Computed properties of Ta2HfSi2C5 (P3m1)

This crystal was derived from Ta2TiSi2C5 (P3m1; itself made from SiC by substitution) by replacing Ti by Hf.

r2SCAN: meta-GGA DFT (our DFT code), gave the structure
HSE06: hybrid DFT (our DFT code), relaxed for itself
PBEsol: plane-wave DFT (our DFT code), relaxed for itself
PET-MAD-S 1.6: machine-learned potential, relaxed for itself

Computing times, on virtual CPUs of a shared Intel Xeon server
Method | k-points | One run
r2SCAN (our DFT code) | 10×10×2 | 97 s on 1 CPU
PBEsol (our DFT code) | 10×10×2 | 69 s on 1 CPU
r2SCAN+SOC (our DFT code) | 10×10×2 | 3 min on 2 CPUs
OFR2 (VASP) | 10×10×2 | not given
HSE06 (our DFT code) | 10×10×2 | 3 min on 4 CPUs
PET-MAD-S 1.6 | n/a | under 1 s on 1 CPU
One run is the wall time to compute the 10-atom cell from scratch, at fixed geometry with those k-points, plus any analysis of its bands, orbitals and charges, which differs between methods.

The formation energy's elemental references include diamond-cubic C. HSE06 tends to make a metal's bands too wide and its moments too large, so a GGA is often nearer to measurement. The density of states is a broadened average over interpolated bands, and can be 20% or more from the value at the Fermi level itself.

The crystal is trigonal (P3m1). Its primitive cell in extended XYZ format, in Å:
10
Lattice="0 -2.8483 1.6445 0 2.8483 1.6445 -13.8165 0 0" pbc="T T T"
C -13.109 0 0
C -4.84 -0.949 1.644
C -2.368 0.949 1.644
C -7.33 0 0
C -10.293 0.949 1.644
Si -5.414 0 0
Si -2.915 -0.949 1.644
Hf -0.128 0.949 1.644
Ta -11.031 0 0
Ta -8.199 0.949 1.644

Property | Method and value
Formation energy (eV/atom) | r2SCAN gives −0.132, HSE06 gives −0.046, PBEsol gives −0.006, PET-MAD-S 1.6 gives −0.180
Volume per atom (Å³) | r2SCAN gives 12.94, HSE06 gives 12.90, PBEsol gives 12.79, PET-MAD-S 1.6 gives 12.93
Bulk modulus (GPa) | PET-MAD-S 1.6 gives 199
Density of states at E_F (states/eV per atom) | r2SCAN gives 0.25, HSE06 gives 0.16, PBEsol gives 0.32
Highest phonon at Γ (cm⁻¹) | r2SCAN gives 770, PBEsol gives 748, PET-MAD-S 1.6 gives 818

It has no band gap in r2SCAN. It has none in HSE06 either.

At 0 K, r2SCAN finds no imaginary vibration at the zone centre.